Relaxed structures: La4N2Se3

In La4N2Se3, one Se atom in 12 (14-fold site) was replaced by Cl or Sb. All runs used one cell of 36 atoms, in which the atoms and the lattice relaxed.

La4N2Se3 (C2/c), relaxed in HSE12:
{"group": "C2/c", "cell": {"a": 13.356, "b": 10.341, "c": 6.617, "beta": 90.2}, "sites": [["La", "8f", 0.1268, 0.1825, 0.0293], ["La", "8f", 0.1649, 0.4226, 0.5763], ["N", "8f", 0.2057, 0.3749, 0.9163], ["Se", "4e", 0, 0.4027, 0.25], ["Se", "8f", 0.1169, 0.1317, 0.5352]]}

Cl substituting for Se (14-fold site) in La4N2Se3 (C2/c), 1 in 12, relaxed in r2SCAN:
{"group": "C2", "cell": {"a": 18.756, "b": 10.386, "c": 13.173, "beta": 134.45}, "sites": [["Cl", "2b", 0, 0.5913, 0.5], ["La", "4c", 0.125, 0.1815, 0.4858], ["La", "4c", 0.1256, 0.1826, 0.986], ["La", "4c", 0.1257, 0.8171, 0.2373], ["La", "4c", 0.1288, 0.823, 0.7395], ["La", "4c", 0.162, 0.5774, 0.9974], ["La", "4c", 0.1634, 0.4235, 0.251], ["La", "4c", 0.1669, 0.5777, 0.5049], ["La", "4c", 0.1691, 0.4203, 0.7572], ["N", "4c", 0.2039, 0.6265, 0.8663], ["N", "4c", 0.2042, 0.3765, 0.12], ["N", "4c", 0.2063, 0.3744, 0.6238], ["N", "4c", 0.207, 0.624, 0.3764], ["Se", "2a", 0, 0.5999, 0], ["Se", "4c", 0.0008, 0.4035, 0.2546], ["Se", "4c", 0.1147, 0.8644, 0.4781], ["Se", "4c", 0.1155, 0.1309, 0.2238], ["Se", "4c", 0.1161, 0.8696, 0.9724], ["Se", "4c", 0.1185, 0.1315, 0.7272]]}

Cl substituting for Se (14-fold site) in La4N2Se3 (C2/c), 1 in 12, relaxed in PBEsol:
{"group": "C2", "cell": {"a": 18.471, "b": 10.253, "c": 12.945, "beta": 134.26}, "sites": [["Cl", "2a", 0, 0.4075, 0], ["La", "4c", 0.1242, 0.8193, 0.2643], ["La", "4c", 0.1248, 0.1822, 0.5136], ["La", "4c", 0.1248, 0.8182, 0.7648], ["La", "4c", 0.1276, 0.1766, 0.0173], ["La", "4c", 0.162, 0.4218, 0.8254], ["La", "4c", 0.1633, 0.5773, 0.5743], ["La", "4c", 0.1662, 0.4214, 0.3265], ["La", "4c", 0.1686, 0.5806, 0.0792], ["N", "4c", 0.2037, 0.3734, 0.0409], ["N", "4c", 0.2045, 0.6238, 0.7884], ["N", "4c", 0.2059, 0.626, 0.2883], ["N", "4c", 0.2066, 0.3756, 0.5367], ["Se", "2b", 0, 0.3998, 0.5], ["Se", "4c", 0.0006, 0.5974, 0.2472], ["Se", "4c", 0.1141, 0.1339, 0.2508], ["Se", "4c", 0.115, 0.8699, 0.5062], ["Se", "4c", 0.1153, 0.1298, 0.7579], ["Se", "4c", 0.1175, 0.8693, 0.008]]}

Cl substituting for Se (14-fold site) in La4N2Se3 (C2/c), 1 in 12, relaxed in HSE06:
{"group": "C2", "cell": {"a": 18.714, "b": 10.353, "c": 13.152, "beta": 134.46}, "sites": [["Cl", "2b", 0, 0.5901, 0.5], ["La", "4c", 0.1255, 0.1822, 0.4862], ["La", "4c", 0.1262, 0.183, 0.9864], ["La", "4c", 0.1263, 0.8166, 0.2377], ["La", "4c", 0.1296, 0.823, 0.7405], ["La", "4c", 0.1619, 0.5775, 0.9971], ["La", "4c", 0.1635, 0.4236, 0.2508], ["La", "4c", 0.1671, 0.5779, 0.5047], ["La", "4c", 0.1695, 0.4199, 0.7577], ["N", "4c", 0.2039, 0.6262, 0.8665], ["N", "4c", 0.2041, 0.3771, 0.1198], ["N", "4c", 0.2062, 0.3748, 0.624], ["N", "4c", 0.207, 0.6236, 0.3764], ["Se", "2a", 0, 0.6003, 0], ["Se", "4c", 0.0008, 0.4032, 0.2545], ["Se", "4c", 0.1146, 0.864, 0.479], ["Se", "4c", 0.1154, 0.1312, 0.2245], ["Se", "4c", 0.1157, 0.8693, 0.9728], ["Se", "4c", 0.1184, 0.1318, 0.7281]]}

Sb substituting for Se (14-fold site) in La4N2Se3 (C2/c), 1 in 12, spin-polarized, relaxed in r2SCAN:
{"group": "C2", "cell": {"a": 18.947, "b": 10.387, "c": 13.206, "beta": 134.12}, "sites": [["La", "4c", 0.1245, 0.1847, 0.513], ["La", "4c", 0.1252, 0.817, 0.7677], ["La", "4c", 0.1276, 0.8158, 0.2625], ["La", "4c", 0.131, 0.179, 0.0205], ["La", "4c", 0.1626, 0.4213, 0.8261], ["La", "4c", 0.1631, 0.5779, 0.576], ["La", "4c", 0.1738, 0.5815, 0.0837], ["La", "4c", 0.1757, 0.4236, 0.3395], ["N", "4c", 0.2032, 0.6241, 0.7878], ["N", "4c", 0.2077, 0.376, 0.5432], ["N", "4c", 0.2097, 0.3734, 0.0415], ["N", "4c", 0.2119, 0.627, 0.2932], ["Sb", "2a", 0, 0.4096, 0], ["Se", "2b", 0, 0.4046, 0.5], ["Se", "4c", 0.0015, 0.5912, 0.2466], ["Se", "4c", 0.1122, 0.131, 0.7556], ["Se", "4c", 0.1125, 0.8672, 0.5037], ["Se", "4c", 0.1184, 0.8691, 0.0101], ["Se", "4c", 0.1206, 0.1333, 0.2649]]}

Sb substituting for Se (14-fold site) in La4N2Se3 (C2/c), 1 in 12, spin-polarized, relaxed in PBEsol:
{"group": "C2", "cell": {"a": 18.594, "b": 10.251, "c": 12.949, "beta": 133.67}, "sites": [["La", "4c", 0.1236, 0.184, 0.5126], ["La", "4c", 0.1242, 0.8173, 0.767], ["La", "4c", 0.1262, 0.8164, 0.2614], ["La", "4c", 0.1296, 0.1787, 0.0198], ["La", "4c", 0.1626, 0.4201, 0.8244], ["La", "4c", 0.1632, 0.5788, 0.5743], ["La", "4c", 0.174, 0.5827, 0.0816], ["La", "4c", 0.1756, 0.4224, 0.3373], ["N", "4c", 0.2032, 0.6241, 0.7876], ["N", "4c", 0.2078, 0.3756, 0.5433], ["N", "4c", 0.2097, 0.3729, 0.0415], ["N", "4c", 0.2119, 0.627, 0.2925], ["Sb", "2a", 0, 0.412, 0], ["Se", "2b", 0, 0.4047, 0.5], ["Se", "4c", 0.0015, 0.5911, 0.2464], ["Se", "4c", 0.1107, 0.1298, 0.7526], ["Se", "4c", 0.1111, 0.8681, 0.5008], ["Se", "4c", 0.1171, 0.8702, 0.0076], ["Se", "4c", 0.1186, 0.1325, 0.2608]]}

Sb substituting for Se (14-fold site) in La4N2Se3 (C2/c), 1 in 12, spin-polarized, relaxed in HSE06:
{"group": "C2", "cell": {"a": 18.915, "b": 10.352, "c": 13.187, "beta": 134.12}, "sites": [["La", "4c", 0.1249, 0.1854, 0.0132], ["La", "4c", 0.1257, 0.8164, 0.2687], ["La", "4c", 0.1284, 0.8153, 0.7634], ["La", "4c", 0.1319, 0.1797, 0.5219], ["La", "4c", 0.1625, 0.4213, 0.3264], ["La", "4c", 0.1629, 0.5778, 0.0759], ["La", "4c", 0.1742, 0.5816, 0.5846], ["La", "4c", 0.1765, 0.4234, 0.8402], ["N", "4c", 0.2029, 0.6238, 0.2875], ["N", "4c", 0.2076, 0.3763, 0.043], ["N", "4c", 0.2097, 0.3737, 0.5416], ["N", "4c", 0.2123, 0.6267, 0.7935], ["Sb", "2b", 0, 0.4102, 0.5], ["Se", "2a", 0, 0.4043, 0], ["Se", "4c", 0.0016, 0.5907, 0.7459], ["Se", "4c", 0.112, 0.8668, 0.0027], ["Se", "4c", 0.112, 0.1314, 0.2555], ["Se", "4c", 0.1185, 0.8688, 0.5099], ["Se", "4c", 0.121, 0.1338, 0.7649]]}

Sb substituting for Se (14-fold site) in La4N2Se3 (C2/c), 1 in 12, spin-polarized, relaxed in HSE12:
{"group": "C2", "cell": {"a": 18.914, "b": 10.352, "c": 13.187, "beta": 134.14}, "sites": [["La", "4c", 0.1249, 0.1855, 0.5132], ["La", "4c", 0.1258, 0.8163, 0.7687], ["La", "4c", 0.1284, 0.8152, 0.2635], ["La", "4c", 0.1319, 0.1797, 0.0219], ["La", "4c", 0.1625, 0.4213, 0.8265], ["La", "4c", 0.1629, 0.5777, 0.576], ["La", "4c", 0.1743, 0.5816, 0.0848], ["La", "4c", 0.1765, 0.4235, 0.3403], ["N", "4c", 0.203, 0.6237, 0.7875], ["N", "4c", 0.2076, 0.3764, 0.543], ["N", "4c", 0.2097, 0.3738, 0.0416], ["N", "4c", 0.2123, 0.6266, 0.2935], ["Sb", "2a", 0, 0.4103, 0], ["Se", "2b", 0, 0.4042, 0.5], ["Se", "4c", 0.0016, 0.5907, 0.246], ["Se", "4c", 0.112, 0.1314, 0.7556], ["Se", "4c", 0.112, 0.8668, 0.5028], ["Se", "4c", 0.1185, 0.8688, 0.0099], ["Se", "4c", 0.121, 0.1338, 0.2651]]}
